Relaxed structures: Ga4As3Sb

One point defect at a time was put into Ga4As3Sb: Ga vacancy; Ga-on-As antisite (site 1 of 2); Sb vacancy. The perfect cell has 40 atoms. Its lattice was held, and the atoms relaxed.

Ga4As3Sb (I-42m), relaxed in r2SCAN+D4:
{"group": "I-42m", "cell": {"a": 5.763, "c": 11.503}, "sites": [["As", "2a", 0, 0, 0], ["As", "4d", 0, 0.5, 0.25], ["Ga", "8i", 0.238, 0.238, 0.8708], ["Sb", "2b", 0, 0, 0.5]]}

A neutral Ga vacancy in Ga4As3Sb (I-42m), 40-atom cell, relaxed in r2SCAN:
39
Lattice="-8.6801 2.8934 5.7778 -2.8934 -8.6801 5.7778 2.8934 8.6801 5.7778" pbc="T T T"
As -2.887 -0.013 2.89
As -0.002 2.896 2.912
Ga -1.52 -1.523 4.311
Ga -4.244 1.561 4.253
Ga -1.482 4.323 4.296
As -2.942 -2.911 5.761
Sb -5.77 0.034 5.774
As -2.852 2.916 5.792
Sb 0.074 5.86 5.769
Ga -1.532 -4.352 7.193
Ga -4.37 4.255 7.19
Ga -4.232 -7.333 7.274
Ga -4.261 -1.492 7.279
Ga -7.324 1.547 7.28
Ga -1.434 1.589 7.348
Ga -1.525 7.299 7.268
As -2.972 5.788 8.603
As -5.785 -2.896 8.658
As -8.694 -0.004 8.669
As -2.857 0.022 8.673
As -5.786 2.874 8.693
As 0.118 2.876 8.804
Ga -1.409 4.391 9.978
Ga -7.284 -1.493 10.061
Ga -1.239 -1.267 10.058
Ga -4.426 1.331 10.08
Ga -7.155 4.412 10.088
Ga -4.413 7.183 10.065
Sb -9.007 -3.205 11.317
As -11.364 -5.603 11.537
As -5.862 -0.06 11.558
Sb -8.676 2.901 11.594
Sb -2.887 2.86 11.556
As -5.774 5.797 11.579
Ga -7.107 1.427 13.111
Ga -4.419 4.367 13.073
Ga -7.203 7.159 13.082
As -8.673 -0.015 14.397
As -5.798 2.989 14.558

A neutral Ga vacancy in Ga4As3Sb (I-42m), 40-atom cell, relaxed in PBEsol:
39
Lattice="-8.6622 2.8874 5.7672 -2.8874 -8.6622 5.7672 2.8874 8.6622 5.7672" pbc="T T T"
As -2.882 -0.001 2.881
As 0.005 2.889 2.893
Ga -4.238 1.573 4.241
Ga -1.522 -1.518 4.301
Ga -1.474 4.313 4.285
As -2.934 -2.913 5.749
Sb -5.753 0.04 5.763
Sb 0.003 0.009 5.808
As -2.842 2.914 5.787
Sb 0.077 5.842 5.765
Ga -4.206 -7.332 7.245
Ga -1.503 -4.364 7.157
Ga -4.377 4.269 7.157
Ga -4.251 -1.493 7.269
Ga -7.319 1.56 7.252
Ga -1.427 1.586 7.349
Ga -1.522 7.287 7.257
As -5.777 -2.886 8.648
As -8.674 0.002 8.649
As -2.963 5.769 8.585
As -2.849 0.016 8.663
As -5.775 2.874 8.667
As 0.148 2.831 8.83
Ga -1.229 -1.275 10.046
Ga -1.405 4.368 9.961
Ga -4.397 7.166 10.049
Ga -7.28 -1.489 10.06
Ga -4.42 1.329 10.061
Ga -7.139 4.406 10.068
Sb -9.03 -3.244 11.221
As -11.31 -5.561 11.464
As -5.857 -0.049 11.544
Sb -2.888 2.855 11.546
As -5.76 5.785 11.563
Ga -7.088 1.439 13.107
Ga -4.423 4.35 13.07
Ga -7.191 7.131 13.074
As -8.652 -0.022 14.366
As -5.834 3.03 14.589

A neutral Ga vacancy in Ga4As3Sb (I-42m), 40-atom cell, relaxed in r2SCAN+D4:
39
Lattice="-8.6449 2.8816 5.7512 -2.8816 -8.6449 5.7512 2.8816 8.6449 5.7512" pbc="T T T"
As -2.876 -0.011 2.876
As 0 2.884 2.899
Ga -4.221 1.559 4.235
Ga -1.515 -1.516 4.293
Ga -1.471 4.311 4.278
As -2.934 -2.9 5.732
Sb -5.743 0.035 5.746
Sb 0.081 5.842 5.744
As -2.832 2.907 5.77
Ga -1.527 -4.343 7.149
Ga -4.362 4.237 7.147
Ga -4.213 -7.303 7.24
Ga -4.242 -1.485 7.248
Ga -7.292 1.542 7.246
Ga -1.52 7.271 7.234
Ga -1.422 1.583 7.323
As -5.76 -2.883 8.62
As -8.659 -0.001 8.629
As -2.844 0.023 8.635
As -2.966 5.762 8.557
As -5.761 2.862 8.654
As 0.13 2.861 8.778
Ga -1.409 4.372 9.929
Ga -7.264 -1.493 10.014
Ga -1.226 -1.259 10.007
Ga -4.412 1.321 10.036
Ga -7.124 4.396 10.042
Ga -4.394 7.153 10.017
Sb -9 -3.222 11.235
As -11.306 -5.569 11.481
As -5.848 -0.063 11.506
Sb -2.879 2.848 11.504
Sb -8.64 2.891 11.543
As -5.749 5.774 11.528
Ga -4.401 4.348 13.017
Ga -7.174 7.13 13.024
Ga -7.077 1.426 13.058
As -8.64 -0.021 14.326
As -5.779 2.99 14.509

A neutral Ga-on-As antisite (site 1 of 2) in Ga4As3Sb (I-42m), 40-atom cell, relaxed in r2SCAN:
{"group": "I-4", "cell": {"a": 12.939, "c": 11.556}, "sites": [["As", "2b", 0, 0, 0.5], ["As", "2d", 0, 0.5, 0.75], ["As", "8g", 0.0999, 0.8048, 0.2513], ["As", "8g", 0.1013, 0.3005, 0.0013], ["As", "8g", 0.1021, 0.7979, 0.7506], ["Ga", "2c", 0, 0.5, 0.25], ["Ga", "8g", 0.0421, 0.6515, 0.8724], ["Ga", "8g", 0.0436, 0.145, 0.6284], ["Ga", "8g", 0.053, 0.1567, 0.1292], ["Ga", "8g", 0.0598, 0.6492, 0.3639], ["Ga", "8g", 0.2423, 0.25, 0.8705], ["Sb", "2a", 0, 0, 0], ["Sb", "8g", 0.0983, 0.3012, 0.4973]]}

A neutral Ga-on-As antisite (site 1 of 2) in Ga4As3Sb (I-42m), 40-atom cell, relaxed in PBEsol:
{"group": "I-4", "cell": {"a": 12.913, "c": 11.534}, "sites": [["As", "2b", 0, 0, 0.5], ["As", "2d", 0, 0.5, 0.75], ["As", "8g", 0.0995, 0.8046, 0.2517], ["As", "8g", 0.1015, 0.3006, 0.001], ["As", "8g", 0.1023, 0.7978, 0.7507], ["Ga", "2c", 0, 0.5, 0.25], ["Ga", "8g", 0.0421, 0.6516, 0.8723], ["Ga", "8g", 0.0435, 0.145, 0.6285], ["Ga", "8g", 0.0531, 0.1569, 0.1292], ["Ga", "8g", 0.0596, 0.6486, 0.3643], ["Ga", "8g", 0.2423, 0.2496, 0.8702], ["Sb", "2a", 0, 0, 0], ["Sb", "8g", 0.0983, 0.3012, 0.4974]]}

A neutral Ga-on-As antisite (site 1 of 2) in Ga4As3Sb (I-42m), 40-atom cell, relaxed in r2SCAN+D4:
{"group": "I-4", "cell": {"a": 12.887, "c": 11.502}, "sites": [["As", "2b", 0, 0, 0.5], ["As", "2d", 0, 0.5, 0.75], ["As", "8g", 0.0999, 0.805, 0.2513], ["As", "8g", 0.1013, 0.3006, 0.0014], ["As", "8g", 0.1022, 0.7978, 0.7507], ["Ga", "2c", 0, 0.5, 0.25], ["Ga", "8g", 0.0421, 0.6515, 0.8725], ["Ga", "8g", 0.0435, 0.1451, 0.6283], ["Ga", "8g", 0.0531, 0.1567, 0.1293], ["Ga", "8g", 0.0598, 0.6492, 0.3636], ["Ga", "8g", 0.2422, 0.2499, 0.8705], ["Sb", "2a", 0, 0, 0], ["Sb", "8g", 0.0982, 0.3013, 0.4971]]}

A neutral Sb vacancy in Ga4As3Sb (I-42m), 40-atom cell, spin-polarized, relaxed in r2SCAN:
{"group": "I-4", "cell": {"a": 12.939, "c": 11.556}, "sites": [["As", "2a", 0, 0, 0], ["As", "2c", 0, 0.5, 0.25], ["As", "2d", 0, 0.5, 0.75], ["As", "8g", 0.0966, 0.8046, 0.2575], ["As", "8g", 0.0984, 0.8034, 0.744], ["As", "8g", 0.1032, 0.2968, 0.498], ["Ga", "8g", 0.0406, 0.6523, 0.3716], ["Ga", "8g", 0.0472, 0.1409, 0.6091], ["Ga", "8g", 0.0479, 0.1428, 0.1305], ["Ga", "8g", 0.0591, 0.6492, 0.8676], ["Ga", "8g", 0.2459, 0.7472, 0.1341], ["Sb", "8g", 0.0981, 0.3006, 0.9999]]}

A neutral Sb vacancy in Ga4As3Sb (I-42m), 40-atom cell, spin-polarized, relaxed in PBEsol:
{"group": "I-4", "cell": {"a": 12.913, "c": 11.534}, "sites": [["As", "2a", 0, 0, 0], ["As", "2c", 0, 0.5, 0.25], ["As", "2d", 0, 0.5, 0.75], ["As", "8g", 0.0963, 0.8056, 0.2591], ["As", "8g", 0.0976, 0.804, 0.7423], ["As", "8g", 0.104, 0.2963, 0.4981], ["Ga", "8g", 0.04, 0.6524, 0.3718], ["Ga", "8g", 0.0461, 0.1374, 0.6045], ["Ga", "8g", 0.048, 0.1427, 0.1311], ["Ga", "8g", 0.0595, 0.6497, 0.8668], ["Ga", "8g", 0.2455, 0.7479, 0.1351], ["Sb", "8g", 0.0977, 0.3007, 0.0001]]}

A neutral Sb vacancy in Ga4As3Sb (I-42m), 40-atom cell, spin-polarized, relaxed in r2SCAN+D4:
{"group": "I-4", "cell": {"a": 12.887, "c": 11.502}, "sites": [["As", "2a", 0, 0, 0], ["As", "2c", 0, 0.5, 0.25], ["As", "2d", 0, 0.5, 0.75], ["As", "8g", 0.0965, 0.8052, 0.2585], ["As", "8g", 0.098, 0.8037, 0.743], ["As", "8g", 0.1037, 0.2968, 0.498], ["Ga", "8g", 0.0404, 0.6522, 0.3718], ["Ga", "8g", 0.0468, 0.1394, 0.6065], ["Ga", "8g", 0.0479, 0.1427, 0.1309], ["Ga", "8g", 0.0592, 0.6496, 0.8672], ["Ga", "8g", 0.2456, 0.7476, 0.1347], ["Sb", "8g", 0.0979, 0.3005, 0]]}
